Tetragonal CaFe2B2 from first principles

CaFe2B2 was derived from MgCo2B2 (I4/mmm) by replacing Co by Fe, then replacing Mg by Ca.

Method
Structure relaxed by PBEsol in the program VASP. Relaxed separately: the machine-learned potential SevenNet-l3i5.

Computing times, on virtual CPUs of a shared AMD EPYC server
Method | k-points | One run
PBEsol (VASP) | 10×10×4 | not given
r2SCAN (our DFT code) | 10×10×4 | 41 s on 1 CPU
HSE06 (our DFT code) | 10×10×4 | 44 s on 12 CPUs
HISS (our DFT code) | 10×10×4 | 45 s on 12 CPUs
SevenNet-l3i5 | n/a | under 1 s on 1 CPU
PBEsol+DMFT (w2dynamics) | 16×16×16 | not given
One run is the wall time to compute the 10-atom cell from scratch, at fixed geometry with those k-points, plus any analysis of its bands, orbitals and charges, which differs between methods. DMFT's k-points and times are for primitive cells, which can have fewer atoms, and one run covers its bands and all the iterations of its loop.

The anisotropy is the energy with the spins across an axis, as a mean over such directions, less that with them along it. Here that axis is the magnetic structure's main axis of symmetry. It is the spin-orbit part alone, with no dipolar or shape energy, for a perfectly ordered crystal at 0 K, from the magnetic force theorem on a finer k-mesh than the one listed (in the first method, 18×18×7). In tests on 17 metals, PBEsol gave the measured sign for 16, but came within a factor of two for only 10. Bulk CaFe2B2 was computed with one antiparallel order, which can lower its symmetry. At its relaxed geometry under PBEsol, the parallel order ends within 15 meV per magnetic atom, so the true order is left open.

Properties
Property | Method and value
Formation energy (eV/atom) | PBEsol gives −0.278, SevenNet-l3i5 gives −0.266
Volume per atom (Å³) | PBEsol gives 12.60, SevenNet-l3i5 gives 13.20
Magnetocrystalline anisotropy (positive for an easy axis), in meV/atom | PBEsol gives 0.006
Magnetocrystalline anisotropy per volume (positive for an easy axis), in MJ/m³ | PBEsol gives 0.08

It has no band gap in PBEsol, and the states at the Fermi level are mainly Fe d. It has none in HSE06 or HISS either. Dynamical mean-field theory (PBEsol+DMFT in w2dynamics; U = 6.6 eV and J = 0.82 eV on Fe d) describes the paramagnet at 600 K. Such results depend on U and J. The paramagnet is a metal whose quasiparticles are damped, so its mass enhancement is rough. It has a mass enhancement of 1.7 and no large unscreened d moment.

Stability
At 0 K, PBEsol finds no imaginary vibration at the zone centre.

Structure
data_CaFe2B2
_symmetry_space_group_name_H-M 'I4/mmm'
_symmetry_Int_Tables_number 139
_cell_length_a 3.592
_cell_length_b 3.592
_cell_length_c 9.769
_cell_angle_alpha 90
_cell_angle_beta 90
_cell_angle_gamma 90
loop_
_atom_site_label
_atom_site_fract_x
_atom_site_fract_y
_atom_site_fract_z
B1 0 0 0.3302
Ca1 0 0 0
Fe1 0 0.5 0.25